Relaxed structures from a DFT study of vanadium (V, which isn't a vacancy) on Ti's site in TiO2 (P42/mnm)

They can include metastable forms and reference structures, such as a clean host or a free molecule. Learned potentials proposed many of the starting structures, and made any amorphous part.

A periodic cell (O128Ti63V, charge -2, atomic moments summing to 2.8 μB), relaxed in r2SCAN:
192
Lattice="-9.1927 -9.1927 0 9.1927 -9.1927 0 0 -9.1927 11.8124" pbc="T T T"
O -1.401 -15.178 0
O 3.204 -15.18 0.002
O -3.194 -12.387 0
O 1.397 -12.39 -0.001
O -1.397 -10.59 0
O 3.197 -10.589 -0.001
O 7.776 -10.608 0.003
Ti -4.6 -9.197 0
Ti 0 -9.193 0
Ti 4.6 -9.189 0
O -3.197 -7.796 0
O 1.397 -7.796 0
O 5.986 -7.792 0.001
O -1.397 -5.995 0
O 3.194 -5.999 0
Ti -4.596 -4.596 0
Ti 0.005 -4.595 0.002
Ti 4.596 -4.596 0
O 1.401 -3.207 0
V 0 0 0
O -0.929 -17.455 1.511
Ti -2.279 -16.106 1.475
Ti 2.283 -16.099 1.46
O -3.7 -14.686 1.479
O 0.893 -14.685 1.477
O -5.491 -12.894 1.479
O -0.9 -12.884 1.476
O 3.695 -12.887 1.477
Ti -6.912 -11.473 1.474
Ti -2.298 -11.491 1.479
Ti 2.298 -11.49 1.477
Ti 6.9 -11.484 1.457
O -8.259 -10.126 1.518
O -3.692 -10.093 1.477
O 0.899 -10.092 1.478
O 5.488 -10.089 1.478
O -5.492 -8.298 1.478
O -0.899 -8.293 1.479
O 3.692 -8.292 1.476
Ti -2.298 -6.895 1.477
Ti 2.3 -6.894 1.481
O -3.695 -5.498 1.477
O 0.9 -5.501 1.477
O -0.895 -3.702 1.478
Ti -0.002 -18.392 2.883
Ti -4.594 -13.789 2.934
O -3.211 -16.982 2.965
O 1.401 -16.984 2.95
O -1.404 -15.173 2.965
O 3.2 -15.185 2.956
Ti -0.006 -13.791 2.953
Ti 4.594 -13.791 2.96
O -7.786 -12.407 2.965
O -3.193 -12.387 2.956
O 1.396 -12.391 2.951
O 5.99 -12.395 2.957
O -5.978 -10.599 2.965
O -1.398 -10.59 2.955
O 3.196 -10.589 2.952
O 7.79 -10.595 2.95
Ti -4.6 -9.197 2.953
Ti -0.001 -9.193 2.975
Ti 4.6 -9.187 2.953
O -3.198 -7.796 2.952
O 1.397 -7.795 2.955
O -1.397 -5.995 2.952
O 3.195 -5.998 2.957
Ti 0.005 -4.592 2.954
O 0.906 -19.291 4.434
O -0.904 -17.48 4.434
O 3.696 -17.487 4.429
Ti -2.292 -16.092 4.429
Ti 2.299 -16.085 4.414
O -3.696 -14.689 4.434
O 0.897 -14.688 4.428
O 5.497 -14.691 4.432
O -5.494 -12.889 4.434
O -0.898 -12.885 4.433
O 3.694 -12.887 4.432
O 8.295 -12.889 4.428
Ti -6.898 -11.486 4.428
Ti -2.296 -11.488 4.44
Ti 2.297 -11.489 4.429
Ti 6.889 -11.494 4.413
O -3.692 -10.09 4.433
O 0.9 -10.095 4.433
O 5.494 -10.091 4.428
O -0.902 -8.291 4.433
O 3.692 -8.295 4.433
Ti -2.296 -6.896 4.43
Ti 2.296 -6.897 4.441
O 0.897 -5.502 4.433
O -1.401 -19.784 5.901
Ti -0.001 -18.385 5.862
O -3.201 -16.987 5.91
O 1.399 -16.986 5.901
O 5.989 -16.987 5.902
O -5.995 -15.187 5.907
O -1.398 -15.183 5.91
O 3.196 -15.189 5.904
O 7.793 -15.183 5.903
Ti -4.595 -13.788 5.891
Ti 0 -13.789 5.906
Ti 4.595 -13.79 5.921
O -7.793 -12.395 5.909
O -3.196 -12.389 5.908
O 1.398 -12.395 5.901
O 5.995 -12.391 5.904
O -5.989 -10.592 5.91
O -1.399 -10.592 5.911
O 3.201 -10.591 5.902
Ti -4.596 -9.193 5.906
Ti 0 -9.193 5.95
Ti 4.596 -9.193 5.906
O 1.4 -7.794 5.911
Ti 0 -4.596 5.906
O -0.897 -22.076 7.379
Ti -2.297 -20.681 7.371
Ti 2.296 -20.682 7.382
O -3.692 -19.283 7.379
O 0.902 -19.287 7.379
O -5.494 -17.487 7.384
O -0.9 -17.484 7.379
O 3.691 -17.488 7.379
Ti -6.89 -16.084 7.399
Ti -2.297 -16.089 7.383
Ti 2.296 -16.09 7.372
Ti 6.898 -16.092 7.384
O -8.295 -14.689 7.384
O -3.694 -14.691 7.38
O 0.898 -14.693 7.379
O 5.494 -14.689 7.378
O -5.497 -12.887 7.38
O -0.897 -12.89 7.384
O 3.696 -12.89 7.378
Ti -2.299 -11.492 7.398
Ti 2.292 -11.486 7.383
O -3.696 -10.091 7.383
O 0.904 -10.098 7.379
O -0.906 -8.287 7.378
Ti 0.001 -18.385 8.837
O 5.978 -16.979 8.847
O 7.786 -15.172 8.847
O 1.404 -12.405 8.847
O 3.211 -10.596 8.847
Ti -0.005 -22.986 8.858
O -3.195 -21.58 8.855
O 1.397 -21.583 8.86
O -1.398 -19.783 8.857
O 3.198 -19.782 8.86
Ti -4.601 -18.392 8.859
Ti 4.601 -18.381 8.859
O -7.79 -16.984 8.862
O -3.196 -16.989 8.86
O 1.398 -16.988 8.857
O -5.99 -15.183 8.855
O -1.396 -15.187 8.861
O 3.193 -15.191 8.856
Ti -4.594 -13.787 8.852
Ti 0.006 -13.787 8.859
Ti 4.594 -13.789 8.877
O -3.2 -12.393 8.856
O -1.401 -10.594 8.862
Ti 0.002 -9.186 8.929
O 0.895 -23.876 10.334
O -0.901 -22.077 10.335
O 3.695 -22.08 10.335
Ti -2.3 -20.684 10.331
Ti 2.298 -20.683 10.335
O -3.692 -19.286 10.336
O 0.899 -19.285 10.333
O 5.492 -19.28 10.334
O -5.489 -17.489 10.334
O -0.899 -17.486 10.334
O 3.692 -17.485 10.335
O 8.259 -17.452 10.294
Ti -2.298 -16.088 10.335
Ti 2.298 -16.088 10.333
Ti 6.912 -16.105 10.338
O -3.695 -14.691 10.335
O 0.9 -14.694 10.335
O 5.491 -14.685 10.332
O -0.893 -12.893 10.335
O 3.7 -12.892 10.333
Ti 2.279 -11.473 10.337
O 0.929 -10.123 10.301
Ti -6.9 -16.094 10.355
Ti -2.283 -11.48 10.352
Ti -0.005 -22.984 11.81
O -5.986 -19.786 11.811
O -7.776 -16.97 11.809
O -3.204 -12.398 11.81

A periodic cell (O128Ti63V, atomic moments summing to 1 μB), relaxed in r2SCAN:
192
Lattice="-9.1927 -9.1927 0 9.1927 -9.1927 0 0 -9.1927 11.8124" pbc="T T T"
O -1.404 -15.187 -0.001
Ti -0.007 -13.795 -0.001
Ti -4.602 -9.198 0
Ti -0.003 -9.196 -0.001
Ti 4.593 -9.2 0.001
O 5.99 -7.797 -0.001
O -1.403 -5.997 -0.001
O 3.193 -6 -0.001
Ti -4.62 -4.619 0
Ti 4.592 -4.601 0
O -3.196 -3.195 -0.001
O -1.36 -1.36 -0.001
V -0.087 -0.087 -0.001
O -0.905 -17.486 1.473
Ti -2.299 -16.095 1.475
Ti 2.253 -16.128 1.455
O -3.701 -14.692 1.476
O 0.89 -14.699 1.475
O -5.5 -12.894 1.476
O -0.904 -12.893 1.476
O 3.69 -12.897 1.474
Ti -6.905 -11.488 1.472
Ti -2.302 -11.494 1.472
Ti 2.29 -11.495 1.474
Ti 6.851 -11.542 1.517
O -8.294 -10.097 1.472
O -3.701 -10.095 1.476
O 0.895 -10.097 1.476
O 5.5 -10.098 1.471
O -5.508 -8.301 1.475
O -0.904 -8.297 1.476
O 3.693 -8.299 1.476
Ti -2.302 -6.902 1.476
Ti 2.294 -6.9 1.474
O -3.704 -5.502 1.474
O 0.894 -5.5 1.475
O -0.905 -3.694 1.471
Ti -0.011 -18.393 2.92
O 3.186 -15.198 2.944
Ti -4.604 -13.793 2.948
O -7.801 -12.394 2.95
O -3.203 -12.394 2.95
O 3.197 -10.597 2.95
O 7.788 -10.599 2.947
O -3.201 -16.993 2.951
O 1.388 -16.996 2.955
O -1.402 -15.192 2.953
Ti -0.006 -13.794 2.951
Ti 4.56 -13.825 2.956
O 1.393 -12.396 2.951
O 5.988 -12.398 2.956
O -5.999 -10.594 2.952
O -1.403 -10.595 2.951
Ti -4.604 -9.195 2.951
Ti -0.004 -9.197 2.96
Ti 4.593 -9.198 2.953
O -3.204 -7.798 2.951
O 1.394 -7.798 2.952
O -1.404 -5.996 2.95
O 3.193 -6 2.951
Ti -0.001 -4.603 2.955
O 0.895 -19.291 4.427
O -0.906 -17.491 4.427
O 3.69 -17.489 4.429
Ti -2.299 -16.094 4.429
Ti 2.295 -16.088 4.424
O -3.701 -14.693 4.429
O 0.895 -14.693 4.429
O 5.489 -14.694 4.427
O -5.501 -12.893 4.429
O -0.906 -12.893 4.428
O 3.691 -12.895 4.427
O 8.289 -12.893 4.429
Ti -6.903 -11.49 4.426
Ti -2.307 -11.497 4.417
Ti 2.292 -11.493 4.428
Ti 6.904 -11.483 4.448
O -3.702 -10.097 4.428
O 0.896 -10.097 4.43
O 5.494 -10.097 4.429
O -0.904 -8.296 4.43
O 3.693 -8.298 4.427
Ti -2.301 -6.9 4.43
Ti 2.296 -6.899 4.427
O 0.896 -5.5 4.427
O -1.401 -19.787 5.909
Ti 0.004 -18.382 5.888
O -3.204 -16.991 5.906
O 1.395 -16.989 5.904
O -5.999 -15.193 5.906
O -1.402 -15.191 5.906
O 3.193 -15.191 5.903
Ti -4.599 -13.792 5.901
Ti -0.005 -13.792 5.904
Ti 4.594 -13.791 5.911
Ti 9.188 -13.793 5.909
O -7.799 -12.396 5.905
O -3.202 -12.393 5.905
O 1.394 -12.396 5.903
O 5.992 -12.393 5.905
O -5.998 -10.595 5.905
O -1.403 -10.595 5.901
O 3.195 -10.595 5.904
Ti -4.601 -9.196 5.903
Ti 0 -9.191 5.922
Ti 4.592 -9.197 5.907
O -3.204 -7.798 5.904
O 1.394 -7.798 5.905
O -1.402 -5.998 5.905
O -0.904 -22.087 7.383
Ti -2.303 -20.69 7.391
Ti 2.292 -20.686 7.38
O -3.701 -19.29 7.382
O 0.897 -19.288 7.38
O -5.501 -17.489 7.382
O -0.904 -17.489 7.38
O 3.692 -17.489 7.384
Ti -6.898 -16.091 7.38
Ti -2.3 -16.094 7.382
Ti 2.295 -16.089 7.379
Ti 6.895 -16.096 7.385
O -8.296 -14.695 7.382
O -3.703 -14.694 7.384
O 0.895 -14.691 7.383
O 5.492 -14.693 7.381
O -5.502 -12.897 7.384
O -0.906 -12.891 7.382
O 3.692 -12.893 7.382
Ti -2.292 -11.481 7.362
Ti 2.29 -11.492 7.382
O -3.7 -10.097 7.381
O 0.893 -10.099 7.383
O -0.907 -8.299 7.383
Ti -0.005 -22.99 8.861
O -3.202 -21.587 8.859
O 1.394 -21.589 8.858
O -1.402 -19.788 8.858
O 3.197 -19.79 8.859
Ti -4.602 -18.391 8.86
Ti -0.003 -18.388 8.851
Ti 4.591 -18.386 8.857
O -7.805 -16.998 8.854
O -3.204 -16.991 8.858
O 1.394 -16.99 8.857
O 5.991 -16.993 8.86
O -6.007 -15.2 8.866
O -1.405 -15.188 8.86
O 3.193 -15.193 8.858
O 7.792 -15.193 8.858
Ti -4.63 -13.822 8.856
Ti -0.003 -13.792 8.857
Ti 4.592 -13.797 8.863
O -3.206 -12.397 8.856
O 1.392 -12.393 8.859
O -1.407 -10.599 8.863
O 3.193 -10.594 8.857
Ti -0.006 -9.202 8.89
O 0.891 -23.892 10.336
O -0.903 -22.086 10.334
O 3.69 -22.09 10.337
Ti -2.302 -20.687 10.336
Ti 2.29 -20.688 10.333
O -3.7 -19.289 10.335
O 0.896 -19.289 10.334
O 5.499 -19.289 10.339
O -5.507 -17.495 10.335
O -0.904 -17.49 10.334
O 3.693 -17.491 10.335
O 8.287 -17.487 10.338
Ti -6.929 -16.126 10.348
Ti -2.302 -16.094 10.335
Ti 2.294 -16.092 10.334
Ti 6.897 -16.098 10.341
O -3.705 -14.694 10.337
O 0.894 -14.691 10.334
O 5.491 -14.693 10.335
O -0.906 -12.885 10.34
O 3.692 -12.894 10.335
Ti -2.343 -11.534 10.293
Ti 2.292 -11.492 10.338
O 0.899 -10.098 10.338
O -3.201 -21.586 11.81
O 1.393 -21.589 11.811
O -5.995 -19.79 11.811
O -1.402 -19.787 11.811
O 3.195 -19.789 11.811
O -7.83 -17.022 11.811
O -3.204 -16.991 11.811
O 1.394 -16.991 11.811
O -6.013 -15.206 11.811
Ti -0.004 -13.794 11.811
O 1.395 -12.395 11.811

A periodic cell (O52Ti25V, charge +1), relaxed in HSE06:
78
Lattice="9.1927 0 -2.9531 0 4.5963 -8.8593 4.5963 9.1927 0" pbc="T T T"
O 8.321 5.446 -10.452
Ti 6.756 7.002 -10.332
O 10.079 8.305 -10.338
O 8.299 10.087 -10.337
Ti 11.405 11.435 -10.252
O 10.094 12.893 -10.346
Ti 4.599 4.576 -8.859
O 1.424 6.016 -8.865
O 6.01 5.997 -8.872
O 10.589 6.009 -8.869
O 3.19 7.801 -8.864
O 7.786 7.778 -8.872
Ti 9.097 9.192 -8.858
O 5.996 10.604 -8.857
O 7.792 12.379 -8.862
O 12.385 12.381 -8.864
Ti 9.278 4.53 -8.83
Ti 4.551 9.183 -8.814
O 10.596 10.599 -8.845
O 0.892 3.713 -7.404
O 5.488 3.71 -7.374
O 3.708 5.491 -7.392
O 8.302 5.476 -7.387
Ti 6.92 6.841 -7.375
Ti 2.235 6.864 -7.436
O 5.483 8.309 -7.387
O 10.079 8.306 -7.388
O 3.702 10.096 -7.376
O 8.299 10.083 -7.378
O 12.91 10.085 -7.368
Ti 6.838 11.534 -7.396
Ti 11.577 11.458 -7.34
Ti 4.582 4.605 -5.967
O 3.186 3.203 -5.904
O 7.798 3.182 -5.883
Ti 9.172 4.583 -5.892
O 6.003 6.005 -5.906
O 10.583 6 -5.906
O 3.198 7.805 -5.901
O 7.791 7.781 -5.91
Ti 4.629 9.218 -5.918
Ti 9.19 9.184 -5.935
O 5.999 10.604 -5.904
O 10.612 10.598 -5.89
Ti 11.382 6.852 -4.507
Ti 2.333 6.993 -4.489
Ti 2.373 2.277 -4.428
Ti 6.752 2.397 -4.405
O 0.891 3.702 -4.438
O 5.474 3.72 -4.424
O 10.081 3.71 -4.429
O 3.69 5.511 -4.438
O 8.3 5.492 -4.435
Ti 6.931 6.852 -4.419
O 5.496 8.302 -4.415
O 10.087 8.302 -4.424
O 8.297 10.085 -4.433
O 8.326 0.85 -4.307
O 3.188 3.206 -2.967
Ti 4.487 4.693 -2.958
O 5.99 6.008 -2.956
O 7.785 7.792 -2.955
Ti 4.691 9.12 -2.955
O 1.401 1.403 -2.946
O 5.975 1.427 -2.95
O 7.769 3.205 -2.95
Ti 9.189 4.553 -2.928
O 10.61 6.018 -2.948
O 3.185 7.799 -2.944
O 12.429 7.844 -2.948
Ti 9.171 9.171 -2.944
V 13.509 9.176 -2.947
O 3.707 0.886 -1.478
Ti 2.276 2.269 -1.464
O 5.469 3.72 -1.479
O 3.688 5.512 -1.471
Ti 6.847 6.914 -1.462
O 5.485 8.301 -1.451

A periodic cell (O52Ti25V, net moment 1 μB), relaxed in HSE06:
78
Lattice="9.1927 0 -2.9531 0 4.5963 -8.8593 4.5963 9.1927 0" pbc="T T T"
O 8.291 5.504 -10.329
Ti 6.869 6.889 -10.329
O 10.074 8.307 -10.343
O 8.293 10.093 -10.339
Ti 11.422 11.424 -10.273
O 10.086 12.903 -10.344
Ti 9.181 4.615 -8.897
O 1.392 6.003 -8.867
O 5.994 6.011 -8.858
O 10.593 6.015 -8.86
O 3.176 7.791 -8.865
O 7.777 7.794 -8.861
Ti 9.14 9.158 -8.861
O 5.994 10.611 -8.859
O 10.59 10.606 -8.859
O 7.781 12.388 -8.863
O 12.371 12.388 -8.864
Ti 4.579 4.591 -8.847
Ti 4.545 9.176 -8.844
O 0.889 3.716 -7.377
O 5.481 3.712 -7.383
O 3.697 5.494 -7.388
O 8.291 5.499 -7.379
Ti 2.233 6.855 -7.432
Ti 6.879 6.884 -7.365
O 5.479 8.311 -7.386
O 10.078 8.311 -7.388
O 3.692 10.103 -7.392
O 8.296 10.091 -7.386
O 12.886 10.1 -7.389
Ti 6.859 11.506 -7.39
Ti 11.529 11.504 -7.36
O 3.184 3.202 -5.907
O 7.78 3.202 -5.905
Ti 4.591 4.595 -5.906
Ti 9.188 4.574 -5.941
O 5.995 6.012 -5.905
O 10.587 6.01 -5.908
O 3.187 7.801 -5.916
O 7.78 7.795 -5.908
Ti 4.628 9.203 -5.883
Ti 9.188 9.207 -5.919
O 5.996 10.61 -5.908
O 10.595 10.611 -5.904
Ti 11.417 6.837 -4.511
Ti 2.356 6.952 -4.49
Ti 2.328 2.319 -4.429
Ti 6.88 2.278 -4.411
O 0.886 3.713 -4.426
O 5.48 3.716 -4.426
O 10.075 3.713 -4.433
O 3.697 5.503 -4.434
O 8.294 5.503 -4.429
Ti 6.91 6.89 -4.422
O 5.483 8.312 -4.435
O 10.087 8.308 -4.428
O 8.297 10.095 -4.432
O 12.891 10.104 -4.438
O 1.398 1.414 -2.959
O 5.997 1.415 -2.951
O 3.181 3.201 -2.956
O 7.775 3.203 -2.952
Ti 9.166 4.582 -2.969
O 5.993 6.014 -2.954
O 10.606 6.028 -2.956
O 3.178 7.795 -2.954
O 7.78 7.799 -2.956
O 12.434 7.858 -2.953
V 13.649 9.076 -2.955
Ti 4.591 4.6 -2.944
Ti 4.603 9.2 -2.917
Ti 9.177 9.169 -2.95
O 3.697 0.896 -1.481
Ti 2.27 2.267 -1.473
O 5.476 3.713 -1.478
O 3.691 5.508 -1.472
Ti 6.869 6.89 -1.464
O 5.485 8.312 -1.486

A periodic cell (O52Ti25V, charge -1, net moment 2 μB), relaxed in HSE06:
78
Lattice="9.1927 0 -2.9531 0 4.5963 -8.8593 4.5963 9.1927 0" pbc="T T T"
Ti 11.5 11.493 -10.352
O 8.28 5.512 -10.277
Ti 6.916 6.869 -10.332
O 10.085 8.295 -10.334
O 8.303 10.08 -10.337
O 10.088 12.896 -10.333
V 0.003 4.597 -8.859
Ti 4.594 4.601 -8.854
Ti 9.197 4.592 -8.899
O 1.417 6.01 -8.858
O 10.599 6.004 -8.857
O 3.197 7.792 -8.859
O 7.784 7.796 -8.852
Ti 9.186 9.209 -8.863
O 6 10.606 -8.857
O 10.593 10.598 -8.86
O 7.781 12.388 -8.858
O 12.381 12.386 -8.861
O 5.992 6.007 -8.85
Ti 4.611 9.189 -8.844
O 5.486 3.706 -7.388
O 3.7 5.486 -7.381
O 8.298 5.497 -7.366
Ti 2.285 6.897 -7.389
Ti 6.909 6.889 -7.384
O 5.492 8.302 -7.385
O 10.089 8.299 -7.381
O 3.708 10.092 -7.385
O 8.304 10.08 -7.381
O 12.894 10.091 -7.398
Ti 6.876 11.514 -7.37
Ti 11.498 11.484 -7.39
O 0.922 3.675 -7.311
O 3.207 3.183 -5.895
O 7.781 3.202 -5.919
Ti 4.604 4.592 -5.898
Ti 9.194 4.601 -5.928
O 6.001 6 -5.905
O 10.599 6 -5.908
O 3.195 7.789 -5.904
O 7.791 7.789 -5.906
Ti 4.596 9.188 -5.884
Ti 9.195 9.196 -5.914
O 6.013 10.587 -5.892
O 10.585 10.605 -5.917
O 12.871 10.114 -4.501
Ti 2.298 2.302 -4.422
Ti 6.92 2.274 -4.442
O 0.898 3.698 -4.415
O 5.489 3.709 -4.43
O 10.085 3.697 -4.426
O 3.704 5.49 -4.43
O 8.301 5.486 -4.426
Ti 2.302 6.893 -4.428
Ti 6.886 6.901 -4.431
Ti 11.509 6.889 -4.421
O 5.495 8.292 -4.445
O 10.093 8.303 -4.431
O 8.307 10.083 -4.423
O 1.411 1.402 -2.95
O 6.013 1.401 -2.953
O 3.2 3.191 -2.951
O 7.792 3.182 -2.955
Ti 9.184 4.597 -2.967
O 6.009 5.992 -2.959
O 10.596 5.996 -2.953
O 3.193 7.784 -2.955
O 7.801 7.781 -2.962
O 12.377 7.78 -2.954
Ti 9.198 9.185 -2.956
Ti 4.608 4.581 -2.947
Ti 4.6 9.195 -2.911
O 3.705 0.893 -1.479
Ti 2.295 2.297 -1.462
O 5.49 3.708 -1.474
O 3.708 5.494 -1.478
Ti 6.878 6.913 -1.479
O 5.513 8.276 -1.535

A periodic cell (O52Ti25V, charge -2, net moment 3 μB), relaxed in HSE06:
78
Lattice="9.1927 0 -2.9531 0 4.5963 -8.8593 4.5963 9.1927 0" pbc="T T T"
Ti 11.501 11.486 -10.366
Ti 6.921 6.863 -10.337
O 10.086 8.292 -10.331
O 8.306 10.071 -10.339
O 10.085 12.897 -10.329
O 8.255 5.535 -10.241
V 0.002 4.596 -8.859
Ti 4.597 4.602 -8.853
Ti 9.192 4.59 -8.933
O 1.457 6.047 -8.858
O 10.606 6.004 -8.859
O 3.213 7.809 -8.856
Ti 9.188 9.208 -8.872
O 6.005 10.605 -8.856
O 10.586 10.592 -8.852
O 7.789 12.388 -8.859
O 12.376 12.381 -8.868
O 5.978 6.016 -8.843
O 7.775 7.804 -8.845
Ti 4.616 9.189 -8.839
O 5.487 3.71 -7.39
O 3.702 5.486 -7.377
O 8.295 5.497 -7.368
Ti 2.284 6.893 -7.395
Ti 6.914 6.889 -7.385
O 5.493 8.307 -7.382
O 10.09 8.293 -7.379
O 3.708 10.09 -7.379
O 8.306 10.073 -7.379
O 12.895 10.097 -7.401
Ti 6.874 11.514 -7.37
Ti 11.503 11.479 -7.396
O 0.942 3.656 -7.289
O 3.216 3.179 -5.888
O 7.772 3.208 -5.927
Ti 4.602 4.589 -5.893
Ti 9.199 4.603 -5.943
O 6.002 6.002 -5.906
O 10.593 5.994 -5.917
O 3.201 7.795 -5.894
O 7.791 7.786 -5.905
Ti 4.594 9.185 -5.868
Ti 9.195 9.2 -5.919
O 6.022 10.582 -5.884
O 10.577 10.609 -5.924
O 12.851 10.132 -4.523
Ti 2.292 2.308 -4.416
Ti 6.921 2.275 -4.443
O 0.899 3.692 -4.411
O 5.487 3.715 -4.432
O 10.085 3.698 -4.432
O 3.704 5.495 -4.432
O 8.3 5.481 -4.43
Ti 2.302 6.893 -4.43
Ti 6.88 6.9 -4.428
Ti 11.51 6.895 -4.415
O 5.499 8.291 -4.443
O 10.091 8.302 -4.435
O 8.307 10.079 -4.422
O 6.005 1.401 -2.953
O 3.208 3.197 -2.959
O 7.788 3.183 -2.956
Ti 9.177 4.598 -2.973
O 6.018 5.984 -2.966
O 10.58 5.979 -2.955
O 12.337 7.742 -2.953
O 3.187 7.783 -2.952
O 7.815 7.772 -2.968
Ti 9.195 9.186 -2.959
O 1.417 1.406 -2.944
Ti 4.606 4.58 -2.938
Ti 4.603 9.197 -2.878
O 5.539 8.253 -1.571
O 3.708 0.891 -1.482
O 5.487 3.717 -1.473
O 3.707 5.497 -1.48
Ti 6.872 6.923 -1.475
Ti 2.293 2.303 -1.448

A periodic cell (O52Ti25V, charge -3), relaxed in HSE06:
78
Lattice="9.1927 0 -2.9531 0 4.5963 -8.8593 4.5963 9.1927 0" pbc="T T T"
Ti 11.486 11.464 -10.35
O 8.261 5.529 -10.291
Ti 6.891 6.897 -10.345
O 10.072 8.285 -10.334
O 8.307 10.083 -10.335
O 10.078 12.905 -10.333
Ti 9.169 4.581 -8.954
Ti 4.599 4.598 -8.85
O 1.385 5.983 -8.872
O 10.591 5.992 -8.853
O 3.173 7.784 -8.851
O 7.762 7.812 -8.856
Ti 9.179 9.209 -8.88
O 5.999 10.59 -8.86
O 10.587 10.604 -8.858
O 7.78 12.381 -8.862
O 12.367 12.4 -8.858
O 5.986 6.012 -8.846
Ti 4.61 9.213 -8.827
O 5.472 3.71 -7.385
O 3.682 5.483 -7.383
O 8.293 5.506 -7.373
Ti 2.25 6.88 -7.384
Ti 6.902 6.894 -7.391
Ti 11.464 6.882 -7.374
O 5.475 8.306 -7.382
O 10.083 8.298 -7.378
O 3.691 10.1 -7.385
O 8.3 10.078 -7.384
O 12.881 10.096 -7.393
Ti 6.877 11.496 -7.357
Ti 11.505 11.483 -7.383
O 0.906 3.668 -7.348
Ti 9.198 4.601 -5.969
O 3.191 3.183 -5.898
O 7.763 3.214 -5.912
Ti 4.571 4.589 -5.9
O 5.997 6.002 -5.91
O 10.588 6.003 -5.9
O 3.177 7.79 -5.917
O 7.775 7.794 -5.896
Ti 4.568 9.144 -5.851
Ti 9.178 9.183 -5.917
O 6.01 10.581 -5.906
O 10.575 10.617 -5.91
O 12.853 10.122 -4.47
Ti 2.268 2.27 -4.417
Ti 6.878 2.3 -4.443
O 0.884 3.695 -4.417
O 5.469 3.717 -4.429
O 10.082 3.704 -4.428
O 3.692 5.502 -4.43
O 8.293 5.491 -4.426
Ti 6.869 6.872 -4.43
Ti 11.518 6.93 -4.426
O 5.473 8.288 -4.439
O 10.084 8.307 -4.428
O 8.292 10.082 -4.426
V 9.184 0.011 -2.954
O 5.992 1.415 -2.953
O 3.181 3.188 -2.963
Ti 9.179 4.604 -2.993
O 6.005 5.984 -2.951
O 10.593 6.01 -2.951
O 3.177 7.792 -2.957
O 7.787 7.784 -2.959
O 1.4 1.392 -2.948
O 7.768 3.209 -2.949
Ti 4.585 4.596 -2.934
O 12.386 7.812 -2.946
Ti 4.595 9.21 -2.86
Ti 9.182 9.191 -2.949
O 3.696 0.899 -1.478
Ti 2.311 2.328 -1.452
O 5.462 3.71 -1.472
O 3.687 5.5 -1.476
Ti 6.892 6.923 -1.474
O 5.51 8.27 -1.517

A periodic cell (O52Ti25V, charge -3, net moment 4 μB), relaxed in HSE06:
78
Lattice="9.1927 0 -2.9531 0 4.5963 -8.8593 4.5963 9.1927 0" pbc="T T T"
Ti 11.491 11.492 -10.372
O 8.263 5.499 -10.285
Ti 6.896 6.867 -10.324
O 10.084 8.292 -10.333
O 8.306 10.079 -10.334
O 10.098 12.906 -10.325
V 0.002 4.598 -8.857
Ti 4.599 4.602 -8.855
Ti 9.184 4.596 -8.912
O 1.415 6.002 -8.88
O 5.99 6.003 -8.862
O 10.566 5.964 -8.933
O 3.198 7.796 -8.877
O 7.792 7.798 -8.873
Ti 9.171 9.191 -8.876
O 10.593 10.59 -8.862
Ti 4.603 9.198 -8.84
O 6 10.599 -8.845
O 7.786 12.391 -8.843
O 12.377 12.379 -8.849
O 5.481 3.688 -7.395
O 3.692 5.475 -7.388
O 8.31 5.495 -7.37
O 5.504 8.313 -7.397
O 10.096 8.317 -7.387
O 3.712 10.104 -7.395
O 8.309 10.096 -7.388
O 12.887 10.085 -7.398
Ti 6.878 11.512 -7.388
Ti 11.486 11.489 -7.403
O 0.905 3.662 -7.325
Ti 2.285 6.882 -7.334
Ti 6.896 6.907 -7.334
O 5.966 5.969 -5.991
O 3.236 7.818 -5.994
O 7.824 7.824 -5.977
O 3.203 3.184 -5.896
O 7.775 3.197 -5.923
Ti 4.604 4.598 -5.892
Ti 9.208 4.612 -5.939
Ti 4.585 9.189 -5.872
Ti 9.191 9.195 -5.929
O 6.018 10.591 -5.891
O 10.591 10.607 -5.908
O 10.565 5.969 -5.824
Ti 11.52 6.901 -4.478
O 12.887 10.131 -4.482
Ti 2.297 2.307 -4.416
Ti 6.933 2.272 -4.437
O 0.902 3.7 -4.414
O 5.498 3.714 -4.429
O 10.082 3.683 -4.417
O 3.722 5.486 -4.431
O 8.296 5.464 -4.416
Ti 2.301 6.897 -4.43
Ti 6.895 6.888 -4.429
O 5.474 8.302 -4.44
O 10.084 8.302 -4.431
O 8.303 10.082 -4.424
O 1.415 1.404 -2.96
O 6.016 1.409 -2.958
O 3.197 3.191 -2.958
Ti 9.197 4.598 -2.975
Ti 9.181 9.174 -2.967
O 7.791 3.188 -2.948
Ti 4.622 4.582 -2.939
O 5.973 5.956 -2.875
O 10.585 5.993 -2.924
O 3.229 7.824 -2.871
O 7.84 7.811 -2.882
O 12.375 7.785 -2.936
Ti 4.62 9.198 -2.903
O 3.715 0.9 -1.475
O 5.482 3.69 -1.466
O 3.696 5.487 -1.467
Ti 6.88 6.908 -1.514
O 5.527 8.29 -1.524
Ti 2.306 2.304 -1.433
